Relaxed structures: Ge3Si3N8

In Ge3Si3N8, one N atom in 16 (next to 2 Ge and 1 Si) was replaced by O or S. All runs used one cell of 28 atoms, in which the atoms and the lattice relaxed.

O substituting for N (next to 2 Ge and 1 Si) in Ge3Si3N8 (P-6), 1 in 16, relaxed in PBEsol (Quantum ESPRESSO):
28
Lattice="0 0 5.9885 3.9696 -6.789 0 7.947 0.0047 0" pbc="T T T"
Si 9.187 -5.645 0.975
Si 6.302 -5.16 0.975
O 10.547 -4.634 0.975
N 7.902 -4.503 0.975
Si 8.189 -2.781 0.975
N 6.626 -2.01 0.975
N 2.481 -0.11 0.975
N 9.315 -6.525 2.477
N 5.547 -4.713 2.487
Ge 3.781 -4.089 2.459
N 3.981 -2.26 2.494
N 9.002 -2.317 2.467
Ge 5.681 -1.567 2.478
Ge 2.513 -1.158 2.474
Si 9.362 -5.584 3.969
Si 6.364 -5.175 3.969
N 2.899 -4.673 3.969
N 7.984 -4.515 3.969
Si 8.208 -2.786 3.969
N 6.639 -2.023 3.969
N 2.45 -0.119 3.969
N 3.981 -2.26 5.444
N 9.315 -6.525 5.462
N 5.547 -4.713 5.451
Ge 3.781 -4.089 5.48
N 9.002 -2.317 5.472
Ge 5.681 -1.567 5.46
Ge 2.513 -1.158 5.464

S substituting for N (next to 2 Ge and 1 Si) in Ge3Si3N8 (P-6), 1 in 16, spin-polarized, relaxed in PBEsol (Quantum ESPRESSO):
28
Lattice="0 0 5.9912 3.8346 -6.7362 0 7.9157 0.1455 0" pbc="T T T"
N 6.3 -6.686 0.975
S 11.164 -5.672 0.975
Si 9.006 -5.649 0.975
Si 6.242 -4.923 0.975
N 7.911 -4.324 0.975
Si 8.134 -2.59 0.975
N 6.516 -1.933 0.975
Ge 3.647 -4.005 2.443
N 8.967 -6.435 2.533
N 5.495 -4.429 2.483
N 3.865 -2.163 2.526
N 8.934 -2.098 2.463
Ge 5.575 -1.518 2.493
Ge 2.44 -1.008 2.481
N 6.15 -6.692 3.971
Si 9.187 -5.446 3.971
Si 6.248 -4.944 3.971
N 2.777 -4.662 3.971
N 7.881 -4.315 3.971
Si 8.147 -2.597 3.971
N 6.58 -1.854 3.971
N 8.967 -6.435 5.409
N 3.865 -2.163 5.416
Ge 5.575 -1.518 5.449
N 5.495 -4.429 5.459
Ge 3.647 -4.005 5.499
N 8.934 -2.098 5.479
Ge 2.44 -1.008 5.461
